Relaxed structures: Ta5NbN3

In Ta5NbN3, a fraction x of the N atoms was replaced by C. Every composition used one cell of 9 atoms with 3 of these sites, and the atoms and the lattice relaxed.

Ta5NbCN2 (P1), relaxed in r2SCAN:
9
Lattice="-5.3278 0.0025 0.0032 2.6698 4.6112 0.0011 0.0056 -0.0074 -4.9259" pbc="T T T"
Ta -3.533 0.002 -3.714
Nb -0.892 1.545 -3.714
Ta -3.547 3.057 -3.712
N -2.671 1.532 -2.454
C 0.014 3.076 -2.459
Ta -1.79 0.005 -1.206
Ta -4.428 1.551 -1.201
Ta -1.766 3.061 -1.22
N -2.652 4.603 0.001

Ta5NbC2N (P1), relaxed in r2SCAN:
9
Lattice="-5.3679 0.0016 0.0039 2.6906 4.6476 0.0012 0.0062 -0.0078 -4.92" pbc="T T T"
Ta -3.554 0.002 -3.7
Nb -0.901 1.558 -3.7
Ta -3.574 3.074 -3.699
C 0.014 3.1 -2.455
N -2.69 1.544 -2.45
Ta -1.806 0.005 -1.215
Ta -4.457 1.563 -1.209
Ta -1.778 3.081 -1.227
C -2.674 4.641 0.002

Ta5NbC3 (Cm), relaxed in PBE:
{"group": "Cm", "cell": {"a": 5.42, "b": 9.395, "c": 4.937, "beta": 90.13}, "sites": [["C", "2a", 0.0012, 0, 0.9994], ["C", "4b", 0.4997, 0.1673, 0.5006], ["Nb", "2a", 0.1625, 0.5, 0.2485], ["Ta", "2a", 0.3372, 0, 0.7497], ["Ta", "4b", 0.1688, 0.1687, 0.2481], ["Ta", "4b", 0.3311, 0.3314, 0.7524]]}
